Relaxed structures: Ba2ZrTiO6

In Ba2ZrTiO6 at 3 GPa, every Zr atom was replaced by Sn or Hf. Each began in the structure of Ba2ZrTiO6, and the atoms and the lattice relaxed at 3 GPa within its symmetry.

Ba2SnTiO6 (Pmm2), at 3 GPa, relaxed in PBE:
{"group": "Pmm2", "cell": {"a": 4.073, "b": 8.096, "c": 4.133}, "sites": [["Ba", "2g", 0, 0.2435, 0.004], ["O", "1a", 0, 0, 0.4893], ["O", "1b", 0, 0.5, 0.4964], ["O", "1c", 0.5, 0, 0.9708], ["O", "1d", 0.5, 0.5, 0.9954], ["O", "2h", 0.5, 0.2409, 0.4875], ["Sn", "1d", 0.5, 0.5, 0.4966], ["Ti", "1c", 0.5, 0, 0.5283]]}

Ba2HfTiO6 (Pmm2), at 3 GPa, relaxed in PBE:
{"group": "Pmm2", "cell": {"a": 4.103, "b": 8.113, "c": 4.158}, "sites": [["Ba", "2g", 0, 0.2416, 0.0065], ["Hf", "1d", 0.5, 0.5, 0.4977], ["O", "1a", 0, 0, 0.4914], ["O", "1b", 0, 0.5, 0.4947], ["O", "1c", 0.5, 0, 0.9693], ["O", "1d", 0.5, 0.5, 0.9944], ["O", "2h", 0.5, 0.2398, 0.4843], ["Ti", "1c", 0.5, 0, 0.5307]]}
